Relaxed structures: CuInS2

In CuInS2, one In atom in 8 was replaced by Al, Si or Ti. All runs used one cell of 32 atoms, in which the atoms and the lattice relaxed.

CuInS2 (P-4m2), relaxed in r2SCAN+D3(BJ):
{"group": "P-4m2", "cell": {"a": 3.912, "c": 5.458}, "sites": [["Cu", "1a", 0, 0, 0], ["In", "1c", 0.5, 0.5, 0.5], ["S", "2g", 0, 0.5, 0.2214]]}

Al substituting for In in CuInS2 (P-4m2), 1 in 8, relaxed in r2SCAN:
{"group": "I-42m", "cell": {"a": 11.045, "c": 10.929}, "sites": [["Al", "2b", 0, 0, 0.5], ["Cu", "16j", 0.0004, 0.2469, 0.7465], ["In", "2a", 0, 0, 0], ["In", "4c", 0, 0.5, 0], ["In", "8i", 0.2473, 0.2473, 0.5007], ["S", "8i", 0.1155, 0.1155, 0.3715], ["S", "8i", 0.1265, 0.1265, 0.8618], ["S", "16j", 0.1239, 0.3735, 0.1406]]}

Al substituting for In in CuInS2 (P-4m2), 1 in 8, relaxed in PBEsol:
{"group": "I-42m", "cell": {"a": 10.967, "c": 10.849}, "sites": [["Al", "2b", 0, 0, 0.5], ["Cu", "16j", 0.0003, 0.247, 0.7462], ["In", "2a", 0, 0, 0], ["In", "4c", 0, 0.5, 0], ["In", "8i", 0.2476, 0.2476, 0.5008], ["S", "8i", 0.1159, 0.1159, 0.3692], ["S", "8i", 0.1264, 0.1264, 0.8596], ["S", "16j", 0.1238, 0.3734, 0.1427]]}

Al substituting for In in CuInS2 (P-4m2), 1 in 8, relaxed in r2SCAN+D3(BJ):
{"group": "I-42m", "cell": {"a": 10.989, "c": 10.866}, "sites": [["Al", "2b", 0, 0, 0.5], ["Cu", "16j", 0.0001, 0.2469, 0.7463], ["In", "2a", 0, 0, 0], ["In", "4c", 0, 0.5, 0], ["In", "8i", 0.2473, 0.2473, 0.5007], ["S", "8i", 0.1155, 0.1155, 0.3712], ["S", "8i", 0.1265, 0.1265, 0.8615], ["S", "16j", 0.1239, 0.3735, 0.141]]}

Si substituting for In in CuInS2 (P-4m2), 1 in 8, relaxed in r2SCAN:
{"group": "I-42m", "cell": {"a": 11.119, "c": 10.832}, "sites": [["Cu", "16j", 0.001, 0.2461, 0.7454], ["In", "2a", 0, 0, 0], ["In", "4c", 0, 0.5, 0], ["In", "8i", 0.2486, 0.2486, 0.5024], ["S", "8i", 0.1098, 0.1098, 0.3766], ["S", "8i", 0.1262, 0.1262, 0.8608], ["S", "16j", 0.1233, 0.3728, 0.1427], ["Si", "2b", 0, 0, 0.5]]}

Si substituting for In in CuInS2 (P-4m2), 1 in 8, relaxed in PBEsol:
{"group": "I-42m", "cell": {"a": 11.035, "c": 10.751}, "sites": [["Cu", "16j", 0.0008, 0.2459, 0.7445], ["In", "2a", 0, 0, 0], ["In", "4c", 0, 0.5, 0], ["In", "8i", 0.249, 0.249, 0.5025], ["S", "8i", 0.1106, 0.1106, 0.3743], ["S", "8i", 0.1261, 0.1261, 0.8585], ["S", "16j", 0.1231, 0.3726, 0.1448], ["Si", "2b", 0, 0, 0.5]]}

Si substituting for In in CuInS2 (P-4m2), 1 in 8, relaxed in r2SCAN+D3(BJ):
{"group": "I-42m", "cell": {"a": 11.065, "c": 10.757}, "sites": [["Cu", "16j", 0.0004, 0.2458, 0.7447], ["In", "2a", 0, 0, 0], ["In", "4c", 0, 0.5, 0], ["In", "8i", 0.2487, 0.2487, 0.502], ["S", "8i", 0.11, 0.11, 0.3763], ["S", "8i", 0.1261, 0.1261, 0.8602], ["S", "16j", 0.1233, 0.3727, 0.1431], ["Si", "2b", 0, 0, 0.5]]}

Ti substituting for In in CuInS2 (P-4m2), 1 in 8, spin-polarized, relaxed in r2SCAN:
{"group": "I-42m", "cell": {"a": 11.118, "c": 10.871}, "sites": [["Cu", "16j", 0.0013, 0.2477, 0.2538], ["In", "2a", 0, 0, 0], ["In", "4c", 0, 0.5, 0], ["In", "8i", 0.2498, 0.2498, 0.9994], ["S", "8i", 0.1204, 0.1204, 0.3692], ["S", "8i", 0.1246, 0.1246, 0.8598], ["S", "16j", 0.1243, 0.3738, 0.1402], ["Ti", "2b", 0, 0, 0.5]]}

Ti substituting for In in CuInS2 (P-4m2), 1 in 8, spin-polarized, relaxed in PBEsol:
{"group": "I-42m", "cell": {"a": 11.032, "c": 10.795}, "sites": [["Cu", "16j", 0.0013, 0.2478, 0.2535], ["In", "2a", 0, 0, 0], ["In", "4c", 0, 0.5, 0], ["In", "8i", 0.2499, 0.2499, 0.4992], ["S", "8i", 0.1186, 0.1186, 0.3678], ["S", "8i", 0.1246, 0.1246, 0.8577], ["S", "16j", 0.1245, 0.3739, 0.1425], ["Ti", "2b", 0, 0, 0.5]]}

Ti substituting for In in CuInS2 (P-4m2), 1 in 8, spin-polarized, relaxed in r2SCAN+D3(BJ):
{"group": "I-42m", "cell": {"a": 11.064, "c": 10.804}, "sites": [["Cu", "16j", 0.0014, 0.2478, 0.254], ["In", "2a", 0, 0, 0], ["In", "4c", 0, 0.5, 0], ["In", "8i", 0.2497, 0.2497, 0.9994], ["S", "8i", 0.1205, 0.1205, 0.3689], ["S", "8i", 0.1245, 0.1245, 0.8594], ["S", "16j", 0.1243, 0.3738, 0.1406], ["Ti", "2b", 0, 0, 0.5]]}
